Hg3Zn5S5Se3 (P3m1)

The starting structure is that of ZnS (P6_3mc), with 3/8 of the Zn replaced by Hg and 3/8 of the S replaced by Se in one ordered arrangement.

Method
The geometry is from r2SCAN (our DFT code, 500 eV cutoff) under symmetry constraints. Values from the hybrid HSE06 (our DFT code) and PBEsol (our DFT code) follow a separate relaxation.

Computing times, on virtual CPUs of a shared Intel Xeon server
Method | k-points | One run
r2SCAN (our DFT code) | 7×7×1 | 1.8 min on 1 CPU
PBEsol (our DFT code) | 7×7×1 | 52 s on 1 CPU
MS-PBEl (VASP) | 7×7×1 | not given
r2SCAN+rVV10 (our DFT code) | 7×7×1 | 53 s on 2 CPUs
SCAN0 (VASP) | 4×4×1 | not given
HSE06 (our DFT code) | 4×4×1 | 2.1 min on 2 CPUs
One run is the wall time to compute the 16-atom cell from scratch, at fixed geometry with those k-points, plus any analysis of its bands, orbitals and charges, which differs between methods. Semilocal runs correct the energies, forces and stresses of HSE06 (our DFT code) for a coarse k-mesh, and a single run's time leaves them out.

Spin-orbit coupling is left out of the properties listed below, though the crystal holds Hg. The formation energy's elemental references include the S8 molecule. The HSE06 k-mesh is coarse, which can put its gap about 0.1 eV off.

Structure
The crystal is trigonal (P3m1). Its primitive cell in extended XYZ format, in Å:
16
Lattice="-1.9945 3.4546 0 -1.9945 -3.4546 0 0 0 26.6934" pbc="T T T"
S -1.994 -1.152 16.006
S -1.994 1.152 5.533
S -1.994 1.152 22.329
S -1.994 1.152 12.983
S -1.994 -1.152 2.531
Zn -1.994 1.152 20.001
Zn -1.994 1.152 3.214
Zn 0 0 23.024
Zn -1.994 -1.152 13.674
Zn 0 0 16.705
Se 0 0 25.46
Se 0 0 9.208
Se 0 0 19.148
Hg -1.994 -1.152 0.018
Hg 0 0 6.586
Hg -1.994 1.152 10.467

Properties
Property | r2SCAN | HSE06 | PBEsol
Band gap (eV) | 0.19 | 0.76 | 0.00
Formation energy (eV/atom) | −0.634 | −0.649 | −0.515
Volume per atom (Å³) | 22.99 | 23.29 | 22.53
Bulk modulus (GPa) | n/a | n/a | 64

The r2SCAN gap is so narrow that the bands may be crossed or inverted. SCAN0 typically makes a semiconductor's gap 0.7 eV too wide. The hybrid SCAN0 in the program VASP disagrees on the band gap, giving 1.50 eV.

Stability
At 0 K, r2SCAN finds no imaginary vibration at the zone centre, though the machine-learned potential PET-OMAD-S finds a vibration that is very soft or unstable.